Relaxed structures: CaPbTi2O6

One point defect at a time was put into CaPbTi2O6: Pb-on-Ca antisite; Pb-on-Ti antisite (site 1 of 2). The perfect cell has 40 atoms. Its lattice was held, and the atoms relaxed.

A neutral Pb-on-Ca antisite in CaPbTi2O6 (P4mm), 40-atom cell, relaxed in PBEsol (Quantum ESPRESSO) (doubtful):
{"group": "I4mm", "cell": {"a": 7.688, "c": 16.349}, "sites": [["Ca", "2a", 0, 0, 0.7828], ["Ca", "4b", 0, 0.5, 0.283], ["O", "8c", 0.236, 0.236, 0.7533], ["O", "8c", 0.2479, 0.2479, 0.0013], ["O", "8d", 0, 0.2484, 0.6236], ["O", "8d", 0, 0.2503, 0.8731], ["O", "8d", 0, 0.2524, 0.3694], ["O", "8d", 0, 0.2539, 0.1304], ["Pb", "2a", 0, 0, 0.0286], ["Pb", "2a", 0, 0, 0.2768], ["Pb", "2a", 0, 0, 0.5244], ["Pb", "4b", 0, 0.5, 0.0259], ["Ti", "8c", 0.2479, 0.2479, 0.6451], ["Ti", "8c", 0.2479, 0.2479, 0.8912]]}

A neutral Pb-on-Ti antisite (site 1 of 2) in CaPbTi2O6 (P4mm), 40-atom cell, relaxed in PBEsol (Quantum ESPRESSO) (doubtful):
{"group": "I4mm", "cell": {"a": 7.688, "c": 16.349}, "sites": [["Ca", "8c", 0.2488, 0.2488, 0.0362], ["O", "2a", 0, 0, 0.0059], ["O", "2a", 0, 0, 0.249], ["O", "2a", 0, 0, 0.5133], ["O", "2a", 0, 0, 0.7516], ["O", "4b", 0, 0.5, 0.0053], ["O", "4b", 0, 0.5, 0.2504], ["O", "8d", 0, 0.2484, 0.8791], ["O", "8d", 0, 0.2499, 0.1201], ["O", "8d", 0, 0.2509, 0.6237], ["O", "8d", 0, 0.2641, 0.3702], ["Pb", "2a", 0, 0, 0.3886], ["Pb", "8c", 0.2406, 0.2406, 0.7731], ["Ti", "2a", 0, 0, 0.1395], ["Ti", "2a", 0, 0, 0.638], ["Ti", "2a", 0, 0, 0.8977], ["Ti", "4b", 0, 0.5, 0.1411], ["Ti", "4b", 0, 0.5, 0.3968]]}
